Triclinic Te4O6Cl3F from first principles

This crystal was modelled from Te2O3F2 (P-1) by replacing 75% of the F by Cl in an ordered pattern.

Method
The geometry is from HSE06+D3 (VASP, 520 eV cutoff). Values from r2SCAN+D3(BJ) (VASP) and rev-vdW-DF2 (VASP) follow a separate relaxation.

Computing times, on virtual CPUs of a shared Intel Xeon server
Method | k-points | One run
HSE06+D3 (VASP) | 3×2×2 | 4.9 min on 8 CPUs
rev-vdW-DF2 (VASP) | 6×5×5 | 4.5 min on 16 CPUs
r2SCAN+D3(BJ) (VASP) | 6×5×5 | 5.3 min on 12 CPUs
One run is the wall time to compute the 14-atom cell from scratch, at fixed geometry with those k-points, plus any analysis of its bands, orbitals and charges, which differs between methods. Semilocal runs correct the energies, forces and stresses of HSE06+D3 (VASP) for a coarse k-mesh, and a single run's time leaves them out.

Spin-orbit coupling is left out of the properties listed below, though the crystal holds Te. HSE06+D3 (VASP): In tests on layered crystals, this functional mostly had a layer's own lattice within 1%, but put the layers 2 to 3% too far apart. The HSE06+D3 k-mesh is coarse, which can put its gap about 0.1 eV off.

Structure
Triclinic, P1 (No. 1), with a = 5.469 Å, b = 6.741 Å, c = 8.183 Å, α = 101.9°, β = 103.7°, γ = 98.3°
O (0.087, 0.825, 0.756), (0.910, 0.174, 0.231), (0.151, 0.675, 0.049), (0.844, 0.331, 0.945), (0.378, 0.130, 0.044), (0.624, 0.863, 0.944)
Cl (0.167, 0.384, 0.694), (0.856, 0.625, 0.315), (0.504, 0.223, 0.442)
F (0.480, 0.785, 0.610)
Te (0.078, 0.411, 0.165), (0.922, 0.588, 0.825), (0.415, 0.988, 0.793), (0.587, 0.998, 0.187)

Properties
Property | Method and value
Band gap (eV) | HSE06+D3 gives 4.05, r2SCAN+D3(BJ) gives 3.17, rev-vdW-DF2 gives 2.52
Formation energy (eV/atom) | r2SCAN+D3(BJ) gives −1.137, rev-vdW-DF2 gives −1.126
Volume per atom (Å³) | HSE06+D3 gives 20.06, r2SCAN+D3(BJ) gives 18.88, rev-vdW-DF2 gives 18.65
Harmonic-mean electron mass (m_e) | r2SCAN+D3(BJ) gives 0.687

In HSE06+D3 the gap is indirect; the valence edge is mainly O p and Cl p. The machine-learned potential SevenNet-0+D3(BJ) has no result, as it relaxes the crystal to another structure.